CuAu2AgIn2 (R3m)

CuAu2AgIn2 was built from PdAu2AgIn2 (R3m; itself made from AuIn2 by substitution) by replacing Pd by Cu.

Structure relaxed by r2SCAN in our DFT code. Relaxed separately: PBEsol (our DFT code) and the machine-learned potential PET-OMat-S.

Computing times, on virtual CPUs of a shared AMD EPYC server
Method | k-points | One run
r2SCAN (our DFT code) | 10×10×10 | 2.7 min on 1 CPU
r2SCAN (VASP) | 10×10×10 | not given
PBEsol (our DFT code) | 10×10×10 | 1.8 min on 1 CPU
r2SCAN+rVV10 (our DFT code) | 10×10×10 | 91 s on 1 CPU
HSE06 (our DFT code) | 8×8×8 | 2.6 min on 8 CPUs
PET-OMat-S | n/a | under 1 s on 1 CPU
One run is the wall time to compute the 6-atom cell from scratch, at fixed geometry with those k-points, plus any analysis of its bands, orbitals and charges, which differs between methods.

A machine-learned potential finds that this structure, once disturbed, distorts and gains at least 16 meV per atom. The density of states is a broadened average over interpolated bands, and can be 20% or more from the value at the Fermi level itself.

The crystal is trigonal (R3m). Its primitive cell in extended XYZ format, in Å:
6
Lattice="-4.4187 0 0 2.2093 -3.8267 0 2.2093 1.2756 7.4676" pbc="T T T"
Cu 2.209 -1.276 6.515
Ag 0 0 2.709
In -2.209 -1.276 0.966
In 0 -2.551 4.73
Au 0 -2.551 7.395
Au 2.209 -1.276 3.822

At 0 K, PET-OMat-S finds almost no stiffness against one strain.

Property | Method and value
Formation energy (eV/atom) | r2SCAN gives −0.068, PBEsol gives −0.013, PET-OMat-S gives −0.057
Volume per atom (Å³) | r2SCAN gives 21.04, PBEsol gives 20.56, PET-OMat-S gives 21.90
Density of states at E_F (states/eV per atom) | r2SCAN gives 0.38, PBEsol gives 0.39

It has no band gap in r2SCAN. It has none in HSE06 either.